Relaxed structures: Ge2C

Hydrostatic pressure was applied to Ge2C. The atoms and the lattice relaxed at each pressure.

Ge2C (P3m1), at 2 GPa, relaxed in PBEsol (GPAW) (doubtful: the k-mesh, or the interpolation on it, may be too coarse):
{"group": "P3m1", "cell": {"a": 3.207, "c": 19.692}, "sites": [["C", "1b", "1/3", "2/3", 0.1241], ["C", "1b", "1/3", "2/3", 0.3185], ["C", "1b", "1/3", "2/3", 0.8549], ["C", "1c", "2/3", "1/3", 0.9894], ["Ge", "1b", "1/3", "2/3", 0.0235], ["Ge", "1b", "1/3", "2/3", 0.4205], ["Ge", "1b", "1/3", "2/3", 0.7538], ["Ge", "1c", "2/3", "1/3", 0.1588], ["Ge", "1c", "2/3", "1/3", 0.2845], ["Ge", "1c", "2/3", "1/3", 0.5213], ["Ge", "1c", "2/3", "1/3", 0.6619], ["Ge", "1c", "2/3", "1/3", 0.8887]]}

Ge2C (P3m1), at 4 GPa, relaxed in PBEsol (GPAW) (doubtful: the k-mesh, or the interpolation on it, may be too coarse):
{"group": "P3m1", "cell": {"a": 3.19, "c": 19.596}, "sites": [["C", "1b", "1/3", "2/3", 0.1243], ["C", "1b", "1/3", "2/3", 0.319], ["C", "1b", "1/3", "2/3", 0.8545], ["C", "1c", "2/3", "1/3", 0.9893], ["Ge", "1b", "1/3", "2/3", 0.0236], ["Ge", "1b", "1/3", "2/3", 0.4211], ["Ge", "1b", "1/3", "2/3", 0.7533], ["Ge", "1c", "2/3", "1/3", 0.1592], ["Ge", "1c", "2/3", "1/3", 0.2848], ["Ge", "1c", "2/3", "1/3", 0.5218], ["Ge", "1c", "2/3", "1/3", 0.6607], ["Ge", "1c", "2/3", "1/3", 0.8884]]}

Ge2C (P3m1), at 6 GPa, relaxed in PBEsol (GPAW) (doubtful: the k-mesh, or the interpolation on it, may be too coarse):
{"group": "P3m1", "cell": {"a": 3.175, "c": 19.507}, "sites": [["C", "1b", "1/3", "2/3", 0.1245], ["C", "1b", "1/3", "2/3", 0.3195], ["C", "1b", "1/3", "2/3", 0.8541], ["C", "1c", "2/3", "1/3", 0.9892], ["Ge", "1b", "1/3", "2/3", 0.0236], ["Ge", "1b", "1/3", "2/3", 0.4216], ["Ge", "1b", "1/3", "2/3", 0.7528], ["Ge", "1c", "2/3", "1/3", 0.1595], ["Ge", "1c", "2/3", "1/3", 0.2851], ["Ge", "1c", "2/3", "1/3", 0.5221], ["Ge", "1c", "2/3", "1/3", 0.6597], ["Ge", "1c", "2/3", "1/3", 0.8882]]}
